Relaxed structures: VPt2Si3

Biaxial strain was applied to VPt2Si3 in the (001) plane. Positive strain is tensile. Indices refer to the conventional cell of the ordered crystal (Pmc21). The atoms and the rest of the lattice relaxed, so that the only stress is the imposed one.

VPt2Si3 (Pmc21), +1% biaxial strain in the (001) plane, relaxed in r2SCAN (VASP):
{"group": "Pmc2_1", "cell": {"a": 3.509, "b": 9.187, "c": 5.394}, "sites": [["Pt", "2a", 0, 0.2927, 0.9994], ["Pt", "2b", 0.5, 0.0316, 0.0048], ["Si", "2a", 0, 0.1306, 0.654], ["Si", "2b", 0.5, 0.2275, 0.3212], ["Si", "2b", 0.5, 0.4464, 0.8191], ["V", "2a", 0, 0.3955, 0.5001]]}

VPt2Si3 (Pmc21), +1% biaxial strain in the (001) plane, relaxed in LDA (VASP):
{"group": "Pmc2_1", "cell": {"a": 3.485, "b": 9.094, "c": 5.34}, "sites": [["Pt", "2a", 0, 0.294, 0.0016], ["Pt", "2b", 0.5, 0.0345, 0.0004], ["Si", "2a", 0, 0.1295, 0.6557], ["Si", "2b", 0.5, 0.2283, 0.3222], ["Si", "2b", 0.5, 0.447, 0.8178], ["V", "2a", 0, 0.3958, 0.501]]}

VPt2Si3 (Pmc21), +2% biaxial strain in the (001) plane, relaxed in r2SCAN (VASP):
{"group": "Pmc2_1", "cell": {"a": 3.544, "b": 9.278, "c": 5.362}, "sites": [["Pt", "2a", 0, 0.2928, 0.9988], ["Pt", "2b", 0.5, 0.0308, 0.0053], ["Si", "2a", 0, 0.1301, 0.6539], ["Si", "2b", 0.5, 0.2275, 0.3196], ["Si", "2b", 0.5, 0.4454, 0.8215], ["V", "2a", 0, 0.3958, 0.4995]]}

VPt2Si3 (Pmc21), +2% biaxial strain in the (001) plane, relaxed in LDA (VASP):
{"group": "Pmc2_1", "cell": {"a": 3.519, "b": 9.184, "c": 5.306}, "sites": [["Pt", "2a", 0, 0.294, 0.0009], ["Pt", "2b", 0.5, 0.034, 0.001], ["Si", "2a", 0, 0.1288, 0.6556], ["Si", "2b", 0.5, 0.2285, 0.3207], ["Si", "2b", 0.5, 0.4461, 0.8201], ["V", "2a", 0, 0.3961, 0.5004]]}

VPt2Si3 (Pmc21), +3% biaxial strain in the (001) plane, relaxed in r2SCAN (VASP):
{"group": "Pmc2_1", "cell": {"a": 3.579, "b": 9.369, "c": 5.331}, "sites": [["Pt", "2a", 0, 0.2929, 0.9984], ["Pt", "2b", 0.5, 0.03, 0.0059], ["Si", "2a", 0, 0.1296, 0.654], ["Si", "2b", 0.5, 0.2275, 0.3179], ["Si", "2b", 0.5, 0.4444, 0.8237], ["V", "2a", 0, 0.3961, 0.4988]]}

VPt2Si3 (Pmc21), +3% biaxial strain in the (001) plane, relaxed in LDA (VASP):
{"group": "Pmc2_1", "cell": {"a": 3.554, "b": 9.274, "c": 5.273}, "sites": [["Pt", "2a", 0, 0.2942, 0.0002], ["Pt", "2b", 0.5, 0.0334, 0.0016], ["Si", "2a", 0, 0.1281, 0.6558], ["Si", "2b", 0.5, 0.2287, 0.319], ["Si", "2b", 0.5, 0.4452, 0.8223], ["V", "2a", 0, 0.3965, 0.4998]]}

VPt2Si3 (Pmc21), +3% biaxial strain in the (001) plane, other dimensions held, relaxed in r2SCAN (VASP):
{"group": "Pmc2_1", "cell": {"a": 3.579, "b": 9.369, "c": 5.427}, "sites": [["Pt", "2a", 0, 0.2922, 0.997], ["Pt", "2b", 0.5, 0.0287, 0.01], ["Si", "2a", 0, 0.1303, 0.6544], ["Si", "2b", 0.5, 0.2275, 0.3164], ["Si", "2b", 0.5, 0.444, 0.8225], ["V", "2a", 0, 0.3959, 0.4984]]}

VPt2Si3 (Pmc21), +3% biaxial strain in the (001) plane, other dimensions held, relaxed in LDA (VASP):
{"group": "Pmc2_1", "cell": {"a": 3.554, "b": 9.274, "c": 5.376}, "sites": [["Pt", "2a", 0, 0.2935, 0.9992], ["Pt", "2b", 0.5, 0.0322, 0.0049], ["Si", "2a", 0, 0.1287, 0.6568], ["Si", "2b", 0.5, 0.2285, 0.3172], ["Si", "2b", 0.5, 0.4447, 0.8212], ["V", "2a", 0, 0.3962, 0.4994]]}
